Triclinic Be2Ge2PBi2As from first principles

Be2Ge2PBi2As was derived from Be2Ge2PAs3 (C2) by replacing 66.7% of the As by Bi in an ordered pattern.

How was it computed?
r2SCAN: meta-GGA DFT, gave the structure
HSE06: hybrid DFT, relaxed for itself
PBEsol: plane-wave DFT, relaxed for itself

Computing times, on virtual CPUs of a shared AMD EPYC server
Method | k-points | One run
r2SCAN | 8×8×8 | 3.7 min on 2 CPUs
PBEsol | 8×8×8 | 4 min on 1 CPU
HSE06 | 8×8×8 | 1.9 min on 12 CPUs
One run is the wall time to compute the 8-atom cell from scratch, at fixed geometry with those k-points, plus any analysis of its bands, orbitals and charges, which differs between methods.

Spin-orbit coupling is left out of the properties listed below, though the crystal holds Bi. The formation energy's elemental references include orthorhombic P.

Where are the atoms?
The crystal is triclinic (P1). Its primitive cell in fractional coordinates:
a, b, c = 6.933, 6.935, 5.684 Å; α, β, γ = 114.19°, 114.15°, 48.49°
Be 0.0759 0.1674 0.8566
Be 0.8844 0.8732 0.1827
P 0.7835 0.2174 0.4976
Ge 0.6711 0.5753 0.3742
Ge 0.3974 0.3556 0.5867
Bi 0.2254 0.7736 0.997
Bi 0.5081 0.9902 0.7857
As 0.0102 0.4913 0.2195

What is known of its stability?
At 0 K, r2SCAN finds no imaginary vibration at the zone centre. Its r2SCAN energy of mixing from Be2Ge2PAs3 and Be2Ge2PBi3 in the C2 structure is +12 meV/atom.

What does the calculation predict?
Property | r2SCAN | HSE06 | PBEsol
Band gap (eV) | 0.23 | 0.51 | 0.00
Formation energy (eV/atom) | 0.002 | −0.009 | 0.049
Volume per atom (Å³) | 22.86 | 22.66 | 22.51
Harmonic-mean electron mass (m_e) | n/a | 0.274 | n/a
Harmonic-mean hole mass (m_e) | n/a | 0.13 | n/a